Relaxed structures: AgNCO

In AgNCO, one Ag atom in 8 was replaced by Mg, Hg or Pb. All runs used one cell of 32 atoms, in which the atoms and the lattice relaxed.

Hg substituting for Ag in AgNCO (P21/m), 1 in 8, spin-polarized, relaxed in r2SCAN+D3(BJ) (our DFT code):
32
Lattice="0.062 6.2909 5.5602 0.0333 -6.3718 5.6538 6.5734 -0.0246 5.6683" pbc="T T T"
C 1.031 -1.553 2.415
O 1.469 -1.53 3.518
N 2.748 1.557 4.361
Hg 0.04 -3.206 5.63
Ag 3.311 -0.033 5.638
Ag 0.055 3.125 5.584
Ag 3.188 -3.206 5.694
Ag 0.062 0.071 5.668
N 3.873 -1.622 6.914
N 0.666 4.708 6.857
N 0.647 -1.293 7.114
O 1.981 1.718 7.713
O 1.868 -4.819 7.811
O 5.152 1.465 7.757
C 4.325 -1.622 8.025
C 4.326 4.625 8.005
C 1.117 -1.541 8.182
C 2.357 1.601 8.83
C 2.329 -4.814 8.904
C 5.59 1.488 8.861
O 4.786 -1.618 9.118
O 4.702 4.508 9.123
O 1.59 -1.818 9.242
N 6.007 -5.144 9.815
N 2.723 1.488 9.968
N 6.017 1.518 9.978
Ag 3.467 -3.231 11.235
Ag 3.358 -0.073 11.245
Ag 6.621 6.155 11.167
N 3.993 -1.634 12.521
O 5.127 1.672 13.248
C 5.599 1.395 14.307

Hg substituting for Ag in AgNCO (P21/m), 1 in 8, spin-polarized, relaxed in rVV10 (our DFT code):
32
Lattice="-0.1619 6.5905 5.6325 -0.1537 -6.6397 5.6879 6.3894 -0.0287 5.4828" pbc="T T T"
C 0.844 -1.618 2.417
O 1.318 -1.588 3.518
N 2.802 1.621 4.265
Ag 2.957 -3.333 5.636
Ag 3.116 -0.027 5.571
Ag -0.16 3.283 5.646
Hg -0.156 -3.332 5.674
Ag -0.131 0.097 5.746
N 3.43 -1.674 6.878
N 0.196 4.936 6.944
N 0.188 -1.318 7.239
O 4.914 1.534 7.625
O 1.745 1.82 7.694
O 1.619 -5.063 7.776
C 3.952 -1.656 7.971
C 3.934 4.831 7.956
C 0.742 -1.585 8.274
C 5.388 1.565 8.726
C 2.136 1.706 8.819
C 2.126 -5.037 8.86
O 4.459 -1.63 9.055
O 4.324 4.718 9.081
O 1.267 -1.888 9.315
N 5.874 1.601 9.832
N 2.541 1.601 9.957
Ag 6.2 6.44 11.029
Ag 3.121 -3.36 11.195
Ag 2.958 -0.051 11.232
N 3.375 -1.703 12.506
O 4.649 1.785 13.148
C 5.174 1.482 14.189
N 5.728 1.216 15.225

Hg substituting for Ag in AgNCO (P21/m), 1 in 8, spin-polarized, relaxed in r2SCAN+rVV10 (our DFT code):
32
Lattice="0.0968 6.228 5.5511 0.0636 -6.3219 5.66 6.5641 -0.0285 5.7051" pbc="T T T"
C 1.048 -1.539 2.423
O 1.484 -1.522 3.529
N 2.735 1.539 4.373
Hg 0.072 -3.184 5.633
Ag 0.089 3.091 5.578
Ag 3.201 -3.187 5.712
Ag 3.322 -0.038 5.655
Ag 0.095 0.055 5.664
N 3.909 -1.615 6.938
N 0.726 4.667 6.853
N 0.705 -1.283 7.124
O 2.006 1.706 7.715
O 1.893 -4.776 7.824
O 5.16 1.447 7.782
C 4.358 4.574 8.03
C 4.356 -1.62 8.051
C 1.169 -1.537 8.194
C 2.383 1.579 8.832
C 2.352 -4.777 8.919
C 5.596 1.463 8.887
O 4.815 -1.621 9.147
O 4.735 4.447 9.147
O 1.638 -1.817 9.255
N 6.003 -5.114 9.847
N 2.746 1.457 9.97
N 6.015 1.486 10.008
Ag 6.646 6.097 11.197
Ag 3.507 -3.211 11.258
Ag 3.402 -0.085 11.261
N 4.058 -1.626 12.552
O 5.167 1.648 13.267
C 5.636 1.367 14.328

Hg substituting for Ag in AgNCO (P21/m), 1 in 8, spin-polarized, relaxed in HSE06+D3 (VASP):
32
Lattice="-0.181 6.6838 5.623 -0.1956 -6.6924 5.6312 6.7393 0.0027 5.4107" pbc="T T T"
C 0.931 -1.695 2.366
O 1.397 -1.665 3.457
N 2.834 1.657 4.293
Ag 3.276 -0.001 5.519
Hg -0.192 -3.348 5.629
Ag 3.231 -3.334 5.565
Ag -0.185 3.34 5.625
Ag -0.182 0.165 5.672
N 3.717 -1.659 6.745
N 0.277 4.954 6.89
N 0.263 -1.371 6.993
O 5.154 1.663 7.581
O 1.664 -5.063 7.747
C 4.208 -1.647 7.839
O 1.759 1.779 7.751
C 4.184 4.952 7.806
C 0.775 -1.552 8.059
C 5.62 1.694 8.672
C 2.148 -5.047 8.83
O 4.691 -1.631 8.922
C 2.186 1.73 8.855
O 4.611 4.903 8.91
O 1.276 -1.767 9.117
N 6.092 -5.323 9.676
N 6.093 1.728 9.771
N 2.618 1.682 9.974
Ag 6.552 6.517 10.988
Ag 3.124 -3.36 11.104
Ag 3.087 -0.005 11.146
N 3.557 -1.692 12.318
O 4.899 1.757 13.175
C 5.399 1.541 14.233

Pb substituting for Ag in AgNCO (P21/m), 1 in 8, spin-polarized, relaxed in r2SCAN+D3(BJ) (our DFT code):
32
Lattice="-0.3773 6.6557 5.8963 0.482 -6.2773 5.4575 6.596 -0.2328 5.7564" pbc="T T T"
C 0.963 -1.643 2.418
O 1.327 -1.603 3.555
N 2.715 1.618 4.526
Pb 0.267 -3.044 5.567
Ag 3.312 -3.306 5.66
Ag 3.324 -0.022 5.717
Ag -0.162 3.422 5.787
Ag -0.351 6.42 5.766
N 3.934 -1.662 6.907
N 0.623 -1.047 7.158
N 0.236 4.969 7.176
O 2.303 -4.91 7.784
O 5.322 1.559 7.879
O 2.028 1.823 7.857
C 4.374 -1.534 8.017
C 1.143 -1.176 8.225
C 3.849 4.841 8.352
C 2.757 -4.787 8.874
C 5.685 1.599 9.016
C 2.423 1.771 8.977
O 4.828 -1.411 9.107
O 1.657 -1.35 9.287
O 4.243 4.789 9.473
N 2.819 1.737 10.108
N 6.036 1.643 10.153
Ag 3.819 -3.014 11.231
Ag 3.377 0.167 11.394
Ag 6.622 0.192 11.564
N 3.934 -1.402 12.679
O 5.096 1.685 13.501
C 5.61 1.511 14.562
N 6.13 1.382 15.629

Pb substituting for Ag in AgNCO (P21/m), 1 in 8, spin-polarized, relaxed in rVV10 (our DFT code):
32
Lattice="-0.4482 6.8369 5.8978 0.3977 -6.5094 5.517 6.5757 -0.2586 5.6992" pbc="T T T"
C 0.867 -1.719 2.436
O 1.243 -1.699 3.582
N 2.769 1.615 4.48
Pb 0.186 -3.173 5.612
Ag 3.257 -3.418 5.678
Ag 3.275 -0.047 5.703
Ag -0.032 0.398 5.827
Ag -0.237 3.5 5.803
N 3.781 -1.71 6.926
N 0.45 -1.121 7.193
N 0.05 5.093 7.19
O 2.214 -5.119 7.794
O 5.307 1.604 7.825
O 1.972 1.836 7.884
C 4.254 -1.594 8.036
C 0.991 -1.25 8.263
C 3.718 4.955 8.295
C 2.694 -5.011 8.887
C 5.683 1.625 8.971
C 2.384 1.787 9.009
O 4.734 -1.486 9.13
O 1.519 -1.434 9.328
O 4.13 4.906 9.421
N 6.052 1.649 10.115
N 2.806 1.759 10.143
Ag 3.692 -3.186 11.245
Ag 3.25 0.116 11.411
Ag 6.134 6.344 11.478
N 3.694 -1.526 12.678
O 4.98 1.667 13.493
C 5.509 1.482 14.559
N 6.05 1.354 15.628

Pb substituting for Ag in AgNCO (P21/m), 1 in 8, spin-polarized, relaxed in r2SCAN+rVV10 (our DFT code):
32
Lattice="-0.3314 6.5919 5.8988 0.473 -6.2102 5.4554 6.5711 -0.2027 5.7772" pbc="T T T"
C 0.972 -1.621 2.427
O 1.337 -1.58 3.564
N 2.7 1.627 4.533
Pb 0.272 -3.01 5.566
Ag 3.315 -3.27 5.661
Ag 3.321 -0.006 5.727
Ag -0.13 3.391 5.788
Ag -0.304 6.366 5.77
N 3.942 -1.639 6.921
N 0.645 -1.038 7.172
N 0.291 4.926 7.187
O 2.284 -4.844 7.786
O 2.029 1.815 7.843
O 5.305 1.568 7.89
C 4.378 -1.507 8.033
C 1.167 -1.167 8.238
C 3.879 4.816 8.39
C 2.737 -4.716 8.877
C 5.67 1.609 9.028
C 2.431 1.764 8.963
O 4.83 -1.378 9.123
O 1.686 -1.34 9.299
O 4.281 4.765 9.51
N 2.834 1.73 10.091
N 6.019 1.654 10.166
Ag 3.8 -2.952 11.249
Ag 3.392 0.185 11.404
Ag 6.615 0.214 11.583
N 3.95 -1.36 12.717
O 5.098 1.71 13.51
C 5.616 1.537 14.57
N 6.139 1.408 15.637

Pb substituting for Ag in AgNCO (P21/m), 1 in 8, spin-polarized, relaxed in HSE06+D3 (VASP):
32
Lattice="-0.6399 6.9869 5.9009 0.4573 -6.6273 5.4813 6.8073 -0.3558 5.6064" pbc="T T T"
C 0.876 -1.794 2.381
O 1.214 -1.799 3.527
N 2.839 1.596 4.494
Pb 0.183 -3.224 5.586
Ag 3.358 -0.088 5.649
Ag 3.289 -3.507 5.663
Ag -0.113 0.449 5.804
Ag -0.366 3.583 5.796
N 3.877 -1.772 6.804
N 0.453 -1.104 7.071
N -0.094 5.192 7.139
O 2.324 -5.223 7.803
O 5.502 1.623 7.77
C 4.36 -1.673 7.897
O 1.981 1.9 7.951
C 0.955 -1.242 8.145
C 3.727 4.978 8.12
C 2.813 -5.13 8.882
C 5.84 1.618 8.916
O 4.849 -1.58 8.976
C 2.349 1.833 9.078
O 1.452 -1.431 9.212
O 4.095 4.911 9.248
N 6.721 -5.699 9.708
N 6.17 1.619 10.06
N 2.719 1.782 10.218
Ag 3.885 -3.296 11.116
Ag 3.267 0.092 11.34
Ag 6.189 6.362 11.395
N 3.815 -1.598 12.462
O 5.081 1.614 13.468
C 5.579 1.426 14.535
